Relaxed structures: Ca2LaIr

In Ca2LaIr, every La atom was replaced by Ce, Sm or Gd. Each began in the structure of Ca2LaIr, and the atoms and the lattice relaxed within its symmetry.

Ca2LaIr (Cmcm), relaxed in r2SCAN:
{"group": "Cmcm", "cell": {"a": 4.013, "b": 13.183, "c": 9.588}, "sites": [["Ca", "8f", 0, 0.154, 0.5716], ["Ir", "4c", 0, 0.2272, 0.25], ["La", "4c", 0, 0.4125, 0.75]]}

Ca2LaIr (Cmcm), relaxed in HSE06:
{"group": "Cmcm", "cell": {"a": 4.021, "b": 13.234, "c": 9.662}, "sites": [["Ca", "8f", 0, 0.1542, 0.5711], ["Ir", "4c", 0, 0.2272, 0.25], ["La", "4c", 0, 0.4117, 0.75]]}

Ca2LaIr (Cmcm), relaxed in HSE03:
{"group": "Cmcm", "cell": {"a": 4.024, "b": 13.213, "c": 9.656}, "sites": [["Ca", "8f", 0, 0.1541, 0.5709], ["Ir", "4c", 0, 0.2274, 0.25], ["La", "4c", 0, 0.4122, 0.75]]}

Ca2CeIr (Cmcm), spin-polarized, relaxed in HSE06:
{"group": "Cmcm", "cell": {"a": 4.004, "b": 13.12, "c": 9.663}, "sites": [["Ca", "8f", 0, 0.1529, 0.5706], ["Ce", "4c", 0, 0.4107, 0.75], ["Ir", "4c", 0, 0.2261, 0.25]]}

Ca2CeIr (Cmcm), spin-polarized, relaxed in HSE03:
{"group": "Cmcm", "cell": {"a": 4.006, "b": 13.098, "c": 9.656}, "sites": [["Ca", "8f", 0, 0.1527, 0.5704], ["Ce", "4c", 0, 0.4111, 0.75], ["Ir", "4c", 0, 0.2262, 0.25]]}

Ca2SmIr (Cmcm), spin-polarized, relaxed in HSE06:
{"group": "Cmcm", "cell": {"a": 4.129, "b": 12.865, "c": 9.424}, "sites": [["Ca", "8f", 0, 0.156, 0.5696], ["Ir", "4c", 0, 0.242, 0.25], ["Sm", "4c", 0, 0.4177, 0.75]]}

Ca2SmIr (Cmcm), spin-polarized, relaxed in HSE03:
{"group": "Cmcm", "cell": {"a": 4.127, "b": 12.862, "c": 9.423}, "sites": [["Ca", "8f", 0, 0.1558, 0.5695], ["Ir", "4c", 0, 0.2418, 0.25], ["Sm", "4c", 0, 0.4178, 0.75]]}

Ca2GdIr (Cmcm), spin-polarized, relaxed in r2SCAN:
{"group": "Cmcm", "cell": {"a": 3.983, "b": 12.599, "c": 9.422}, "sites": [["Ca", "8f", 0, 0.1499, 0.568], ["Gd", "4c", 0, 0.415, 0.75], ["Ir", "4c", 0, 0.2295, 0.25]]}

Ca2GdIr (Cmcm), spin-polarized, relaxed in HSE03:
{"group": "Cmcm", "cell": {"a": 3.984, "b": 12.739, "c": 9.493}, "sites": [["Ca", "8f", 0, 0.1506, 0.5676], ["Gd", "4c", 0, 0.4137, 0.75], ["Ir", "4c", 0, 0.2295, 0.25]]}
